Relaxed structures: CuInSe2

In CuInSe2, every Se atom was replaced by S or Te. Each began in the structure of CuInSe2, and the atoms and the lattice relaxed within its symmetry.

CuInSe2 (P-4m2), relaxed in r2SCAN+D3(BJ)-ATM:
{"group": "P-4m2", "cell": {"a": 4.108, "c": 5.755}, "sites": [["Cu", "1a", 0, 0, 0], ["In", "1c", 0.5, 0.5, 0.5], ["Se", "2g", 0, 0.5, 0.2201]]}

CuInS2 (P-4m2), relaxed in r2SCAN+D3(BJ)-ATM:
{"group": "P-4m2", "cell": {"a": 3.918, "c": 5.465}, "sites": [["Cu", "1a", 0, 0, 0], ["In", "1c", 0.5, 0.5, 0.5], ["S", "2g", 0, 0.5, 0.2214]]}

CuInTe2 (P-4m2), relaxed in r2SCAN:
{"group": "P-4m2", "cell": {"a": 4.416, "c": 6.227}, "sites": [["Cu", "1a", 0, 0, 0], ["In", "1c", 0.5, 0.5, 0.5], ["Te", "2g", 0, 0.5, 0.2176]]}

CuInTe2 (P-4m2), relaxed in PBEsol:
{"group": "P-4m2", "cell": {"a": 4.382, "c": 6.168}, "sites": [["Cu", "1a", 0, 0, 0], ["In", "1c", 0.5, 0.5, 0.5], ["Te", "2g", 0, 0.5, 0.2141]]}

CuInTe2 (P-4m2), relaxed in r2SCAN+D3(BJ)-ATM:
{"group": "P-4m2", "cell": {"a": 4.395, "c": 6.199}, "sites": [["Cu", "1a", 0, 0, 0], ["In", "1c", 0.5, 0.5, 0.5], ["Te", "2g", 0, 0.5, 0.2173]]}

CuInS2 (P-4m2), held on the lattice of CuInSe2, relaxed in r2SCAN:
{"group": "P-4m2", "cell": {"a": 4.125, "c": 5.78}, "sites": [["Cu", "1a", 0, 0, 0], ["In", "1c", 0.5, 0.5, 0.5], ["S", "2g", 0, 0.5, 0.2295]]}

CuInS2 (P-4m2), held on the lattice of CuInSe2, relaxed in PBEsol:
{"group": "P-4m2", "cell": {"a": 4.099, "c": 5.732}, "sites": [["Cu", "1a", 0, 0, 0], ["In", "1c", 0.5, 0.5, 0.5], ["S", "2g", 0, 0.5, 0.2231]]}

CuInS2 (P-4m2), held on the lattice of CuInSe2, relaxed in r2SCAN+D3(BJ)-ATM:
{"group": "P-4m2", "cell": {"a": 4.108, "c": 5.755}, "sites": [["Cu", "1a", 0, 0, 0], ["In", "1c", 0.5, 0.5, 0.5], ["S", "2g", 0, 0.5, 0.2287]]}
